Trigonal LiNbS3 from first principles

The starting structure is that of LiAsO3 (R-3), with O replaced by S and As replaced by Nb.

How was it computed?
GPAW relaxed the cell in PBEsol, with GPAW's PBE PAW data sets, plane waves to 450 eV, Gaussian smearing of 0.02 eV. That geometry also served for the hybrid HSE06@PBE (GPAW). A copy was also relaxed with the machine-learned potential SevenNet-l3i5.

Computing times, on virtual CPUs of a shared server
Method | k-points | One run
PBEsol (GPAW) | 5×5×5 | 95 s on 2 CPUs
HSE06@PBE (GPAW) | 3×3×3 | 86 s on 2 CPUs
SevenNet-l3i5 | n/a | under 1 s on 1 CPU
One run is the wall time to compute the 10-atom cell from scratch, at fixed geometry with those k-points, plus any analysis of its bands, orbitals and charges, which differs between methods.

The HSE06@PBE k-mesh misses a band edge, which was reached by a step of 0.23 eV along the PBEsol bands. The formation energy's elemental references include the S8 molecule. In PBEsol, the conduction edge lies off the points of symmetry and was only roughly located, which at times puts the electron mass 10% or more off.

Where are the atoms?
The crystal is trigonal, R-3 (No. 148, hexagonal axes), with a = 6.151 Å, c = 17.385 Å. Its sites are Li 6c (0, 0, 0.1528); S 18f (0.0181, 0.3246, 0.2522); Nb 6c (0, 0, 0.3484). Li has 6 S at 2.52 to 2.60 Å; Nb has 6 S at 2.33 to 2.56 Å.

What does the calculation predict?
Property | PBEsol | HSE06@PBE | SevenNet-l3i5
Band gap (eV) | 0.89 | 1.90 | n/a
Formation energy (eV/atom) | −1.037 | n/a | −0.977
Volume per atom (Å³) | 18.99 | n/a | 20.19
Bulk modulus (GPa) | 42 | n/a | 36
Harmonic-mean electron mass (m_e) | 0.835 | n/a | n/a
Harmonic-mean hole mass (m_e) | 0.79 | n/a | n/a
Shear modulus (GPa) | 24 | n/a | 15
Debye temperature from elasticity (K) | 329 | n/a | 266

In PBEsol the gap is indirect; the valence edge is mainly S p; the conduction edge is mainly Nb d.

What is known of its stability?
At 0 K, PBEsol finds no imaginary vibration at the zone centre.